Relaxed structures: SrYAuSe3

In SrYAuSe3, one Se atom in 18 (6-fold site) was replaced by P, Br or Bi. All runs used one cell of 36 atoms, in which the atoms and the lattice relaxed.

SrYAuSe3 (Cmcm), relaxed in r2SCAN+rVV10:
{"group": "Cmcm", "cell": {"a": 4.122, "b": 13.726, "c": 10.618}, "sites": [["Au", "4c", 0, 0.467, 0.75], ["Se", "4c", 0, 0.0894, 0.75], ["Se", "8f", 0, 0.3567, 0.5535], ["Sr", "4c", 0, 0.2423, 0.25], ["Y", "4a", 0, 0, 0]]}

P substituting for Se (6-fold site) in SrYAuSe3 (Cmcm), 1 in 18, spin-polarized, relaxed in r2SCAN:
{"group": "Amm2", "cell": {"a": 10.636, "b": 12.479, "c": 13.843}, "sites": [["Au", "2a", 0, 0, 0.8653], ["Au", "2b", 0.5, 0, 0.8032], ["Au", "4d", 0, 0.1324, 0.3591], ["Au", "4e", 0.5, 0.1617, 0.3017], ["P", "2a", 0, 0, 0.2399], ["Se", "2b", 0.5, 0, 0.4249], ["Se", "4c", 0.1969, 0, 0.975], ["Se", "4c", 0.3053, 0, 0.6908], ["Se", "4d", 0, 0.1674, 0.7466], ["Se", "4e", 0.5, 0.1682, 0.922], ["Se", "8f", 0.1899, 0.1712, 0.4743], ["Se", "8f", 0.3051, 0.1662, 0.1919], ["Sr", "2a", 0, 0, 0.5812], ["Sr", "2b", 0.5, 0, 0.0891], ["Sr", "4d", 0, 0.1653, 0.079], ["Sr", "4e", 0.5, 0.1676, 0.5918], ["Y", "4c", 0.2487, 0, 0.3335], ["Y", "8f", 0.2486, 0.1651, 0.8332]]}

P substituting for Se (6-fold site) in SrYAuSe3 (Cmcm), 1 in 18, spin-polarized, relaxed in PBEsol:
{"group": "Amm2", "cell": {"a": 10.47, "b": 12.272, "c": 13.645}, "sites": [["Au", "2a", 0, 0, 0.8654], ["Au", "2b", 0.5, 0, 0.8028], ["Au", "4d", 0, 0.1422, 0.3574], ["Au", "4e", 0.5, 0.1654, 0.3029], ["P", "2a", 0, 0, 0.2414], ["Se", "2b", 0.5, 0, 0.4233], ["Se", "4c", 0.1976, 0, 0.9775], ["Se", "4c", 0.3041, 0, 0.6888], ["Se", "4d", 0, 0.1673, 0.7464], ["Se", "4e", 0.5, 0.167, 0.9233], ["Se", "8f", 0.1922, 0.1702, 0.4769], ["Se", "8f", 0.3046, 0.1667, 0.1891], ["Sr", "2a", 0, 0, 0.5772], ["Sr", "2b", 0.5, 0, 0.0921], ["Sr", "4d", 0, 0.1643, 0.0796], ["Sr", "4e", 0.5, 0.1668, 0.5916], ["Y", "4c", 0.2462, 0, 0.3323], ["Y", "8f", 0.2493, 0.1658, 0.8336]]}

Br substituting for Se (6-fold site) in SrYAuSe3 (Cmcm), 1 in 18, relaxed in r2SCAN:
{"group": "Amm2", "cell": {"a": 10.728, "b": 12.433, "c": 13.966}, "sites": [["Au", "2a", 0, 0, 0.8612], ["Au", "2b", 0.5, 0, 0.8045], ["Au", "4d", 0, 0.209, 0.3765], ["Au", "4e", 0.5, 0.1658, 0.3], ["Br", "2a", 0, 0, 0.2432], ["Se", "2b", 0.5, 0, 0.4257], ["Se", "4c", 0.1927, 0, 0.9746], ["Se", "4c", 0.3067, 0, 0.6923], ["Se", "4d", 0, 0.1646, 0.7364], ["Se", "4e", 0.5, 0.1691, 0.9226], ["Se", "8f", 0.195, 0.1616, 0.4729], ["Se", "8f", 0.3035, 0.1649, 0.1923], ["Sr", "2a", 0, 0, 0.5687], ["Sr", "2b", 0.5, 0, 0.089], ["Sr", "4d", 0, 0.1651, 0.0739], ["Sr", "4e", 0.5, 0.1675, 0.5961], ["Y", "4c", 0.2641, 0, 0.3349], ["Y", "8f", 0.2515, 0.1659, 0.833]]}

Br substituting for Se (6-fold site) in SrYAuSe3 (Cmcm), 1 in 18, relaxed in PBEsol:
{"group": "Amm2", "cell": {"a": 10.552, "b": 12.25, "c": 13.768}, "sites": [["Au", "2a", 0, 0, 0.8598], ["Au", "2b", 0.5, 0, 0.805], ["Au", "4d", 0, 0.2004, 0.3751], ["Au", "4e", 0.5, 0.165, 0.3011], ["Br", "2a", 0, 0, 0.2415], ["Se", "2b", 0.5, 0, 0.4261], ["Se", "4c", 0.1931, 0, 0.9764], ["Se", "4c", 0.3057, 0, 0.6901], ["Se", "4d", 0, 0.1661, 0.7374], ["Se", "4e", 0.5, 0.1692, 0.9231], ["Se", "8f", 0.1968, 0.1621, 0.4757], ["Se", "8f", 0.3029, 0.1649, 0.1901], ["Sr", "2a", 0, 0, 0.5699], ["Sr", "2b", 0.5, 0, 0.09], ["Sr", "4d", 0, 0.1656, 0.0718], ["Sr", "4e", 0.5, 0.1675, 0.597], ["Y", "4c", 0.2621, 0, 0.3346], ["Y", "8f", 0.2513, 0.1662, 0.8329]]}

Bi substituting for Se (6-fold site) in SrYAuSe3 (Cmcm), 1 in 18, relaxed in r2SCAN:
{"group": "Amm2", "cell": {"a": 10.72, "b": 12.502, "c": 14.029}, "sites": [["Au", "2a", 0, 0, 0.8544], ["Au", "2b", 0.5, 0, 0.803], ["Au", "4d", 0, 0.1279, 0.3768], ["Au", "4e", 0.5, 0.1775, 0.3007], ["Bi", "2a", 0, 0, 0.2231], ["Se", "2b", 0.5, 0, 0.4254], ["Se", "4c", 0.1939, 0, 0.9688], ["Se", "4c", 0.3073, 0, 0.6912], ["Se", "4d", 0, 0.174, 0.7469], ["Se", "4e", 0.5, 0.1651, 0.9242], ["Se", "8f", 0.1989, 0.1714, 0.4761], ["Se", "8f", 0.305, 0.1613, 0.1963], ["Sr", "2a", 0, 0, 0.5909], ["Sr", "2b", 0.5, 0, 0.0949], ["Sr", "4d", 0, 0.1758, 0.0553], ["Sr", "4e", 0.5, 0.1676, 0.5909], ["Y", "4c", 0.2575, 0, 0.3431], ["Y", "8f", 0.2501, 0.1658, 0.8307]]}

Bi substituting for Se (6-fold site) in SrYAuSe3 (Cmcm), 1 in 18, relaxed in PBEsol:
{"group": "Amm2", "cell": {"a": 10.547, "b": 12.308, "c": 13.834}, "sites": [["Au", "2a", 0, 0, 0.8533], ["Au", "2b", 0.5, 0, 0.8043], ["Au", "4d", 0, 0.135, 0.3748], ["Au", "4e", 0.5, 0.1697, 0.3029], ["Bi", "2a", 0, 0, 0.2222], ["Se", "2b", 0.5, 0, 0.4266], ["Se", "4c", 0.1944, 0, 0.9708], ["Se", "4c", 0.3068, 0, 0.6896], ["Se", "4d", 0, 0.1757, 0.7466], ["Se", "4e", 0.5, 0.1663, 0.9241], ["Se", "8f", 0.2004, 0.1702, 0.4784], ["Se", "8f", 0.3043, 0.1618, 0.194], ["Sr", "2a", 0, 0, 0.5886], ["Sr", "2b", 0.5, 0, 0.0942], ["Sr", "4d", 0, 0.1754, 0.0539], ["Sr", "4e", 0.5, 0.1683, 0.5931], ["Y", "4c", 0.2562, 0, 0.3424], ["Y", "8f", 0.2506, 0.1663, 0.8311]]}

Bi substituting for Se (6-fold site) in SrYAuSe3 (Cmcm), 1 in 18, relaxed in r2SCAN+rVV10:
{"group": "Amm2", "cell": {"a": 10.64, "b": 12.429, "c": 13.92}, "sites": [["Au", "2a", 0, 0, 0.8555], ["Au", "2b", 0.5, 0, 0.8028], ["Au", "4d", 0, 0.1303, 0.3763], ["Au", "4e", 0.5, 0.1733, 0.301], ["Bi", "2a", 0, 0, 0.223], ["Se", "2b", 0.5, 0, 0.4258], ["Se", "4c", 0.1949, 0, 0.9706], ["Se", "4c", 0.3063, 0, 0.6901], ["Se", "4d", 0, 0.1742, 0.7469], ["Se", "4e", 0.5, 0.1658, 0.9238], ["Se", "8f", 0.1999, 0.1708, 0.4776], ["Se", "8f", 0.3043, 0.1618, 0.1945], ["Sr", "2a", 0, 0, 0.5898], ["Sr", "2b", 0.5, 0, 0.0934], ["Sr", "4d", 0, 0.176, 0.0562], ["Sr", "4e", 0.5, 0.168, 0.5915], ["Y", "4c", 0.2569, 0, 0.3424], ["Y", "8f", 0.2502, 0.166, 0.831]]}
